Relaxed structures: GaAlS3

The amount of Ge in GaAlS3 was varied, by putting it in place of one Ga atom in cells of 30 and 20 atoms. In each cell the atoms and the lattice relaxed.

Ge substituting for Ga in GaAlS3 (C2/m), 16.7% Ge, spin-polarized, relaxed in PBE (GPAW):
30
Lattice="-0.7436 -3.9181 -6.95 7.1654 3.55 0.0571 3.2441 -6.7302 6.951" pbc="T T T"
Ge 0.917 -3.52 -5.537
Al 4.889 -2.601 -4.59
S 2.663 -3.138 -3.715
S 4.704 -0.754 -2.955
S 5.548 -4.336 -2.939
Al 3.242 -4.845 -2.068
Al 2.404 -1.338 -2.126
S 0.854 -5.409 -1.974
S 0.011 -1.87 -1.997
Ga 7.234 -3.919 -1.276
Ga 6.393 -0.37 -1.268
S 2.508 0.599 -0.799
S 4.193 -6.529 -0.708
S 3.374 -2.941 -0.65
S 6.335 -4.122 0.84
S 7.162 -7.705 0.851
S 5.505 -0.576 0.861
Ga 3.312 -6.723 1.426
Ga 2.491 -3.151 1.474
S 9.503 -5.264 1.567
S 8.731 -1.696 1.624
S 7.851 1.84 1.57
Al 7.259 -5.789 2.307
Al 6.48 -2.226 2.314
S 4.968 -6.341 3.083
S 4.153 -2.752 3.12
S 7.087 -3.956 3.975
Al 4.762 -4.487 4.767
S 2.414 -5.062 4.975
Ga 8.785 -3.574 5.669

Ge substituting for Ga in GaAlS3 (C2/m), 25% Ge, relaxed in PBE (GPAW):
20
Lattice="1.6653 -7.0961 -0.0007 -2.4356 3.1717 -6.9638 7.1902 3.5562 0.0822" pbc="T T T"
S 3.938 -0.962 -6.09
S 3.05 2.598 -6.095
Ge 0.872 -3.537 -5.524
Ga 0.084 0.015 -5.499
S 6.26 1.499 -5.383
S 5.451 4.985 -5.383
Al 4.023 0.951 -4.625
Al 3.229 4.492 -4.593
S 1.727 0.404 -3.826
S 2.651 -3.122 -3.735
S 4.708 -0.752 -2.949
S 3.878 2.766 -2.943
Al 3.213 -4.837 -2.119
Al 2.406 -1.334 -2.118
S 0.825 -5.414 -1.999
S 0.014 -1.876 -1.999
Ga 6.394 -0.366 -1.253
Ga 5.579 3.171 -1.264
S 2.512 0.592 -0.757
S 3.383 -2.955 -0.67
